Computed properties of TiCo4Ni3Si4 (Pm)

The starting structure is that of CoNiSi (Pnma), with 1/4 of the Ni replaced by Ti in one ordered arrangement.

VASP relaxed the cell in PBEsol, with PBE PAW potentials (Si, Ti_sv, Co, Ni), a 500 eV cutoff, Gaussian smearing of 0.1 eV. A copy was also relaxed with the machine-learned potential PET-OMat-S and PBE (our DFT code).

Computing times, on virtual CPUs of a shared Intel Xeon (Granite Rapids) server
Method | k-points | One run
PBEsol (VASP) | 6×8×4 | not given
PBE (our DFT code) | 6×8×4 | 87 s on 1 CPU
r2SCAN (our DFT code) | 6×8×4 | 5.6 min on 1 CPU
PET-OMat-S | n/a | under 1 s on 1 CPU
One run is the wall time to compute the 12-atom cell from scratch, at fixed geometry with those k-points, plus any analysis of its bands, orbitals and charges, which differs between methods.

The density of states is a broadened average over interpolated bands, and can be 20% or more from the value at the Fermi level itself. The properties listed below are for a state with no moment on Co or Ni.

Property | PBEsol | PET-OMat-S | PBE
Formation energy (eV/atom) | −0.565 | −0.480 | n/a
Volume per atom (Å³) | 10.95 | 11.32 | 11.35
Bulk modulus (GPa) | n/a | 194 | n/a
Density of states within 0.4 eV of E_F (states/eV per atom) | 0.70 | n/a | 0.73

It has no band gap in PBEsol, and the states at the Fermi level are mainly Co d and Ni d. The tight-binding model GFN1-xTB has no result, as it relaxes the crystal to another structure.

At 0 K, PET-OMat-S finds no imaginary vibration in a supercell of 48 atoms.

The crystal is monoclinic, Pm (No. 6), with a = 4.996 Å, b = 3.640 Å, c = 7.251 Å, β = 95.0°. Its sites are Si 1a (0.179, 0, 0.608), 1a (0.673, 0, 0.914), 1b (0.845, 1/2, 0.373), 1b (0.299, 1/2, 0.108); Ti 1a (0.669, 0, 0.569); Co 1a (0.062, 0, 0.284), 1a (0.554, 0, 0.217), 1b (0.926, 1/2, 0.724), 1b (0.433, 1/2, 0.781); Ni 1a (0.160, 0, 0.935), 1b (0.833, 1/2, 0.061), 1b (0.367, 1/2, 0.426).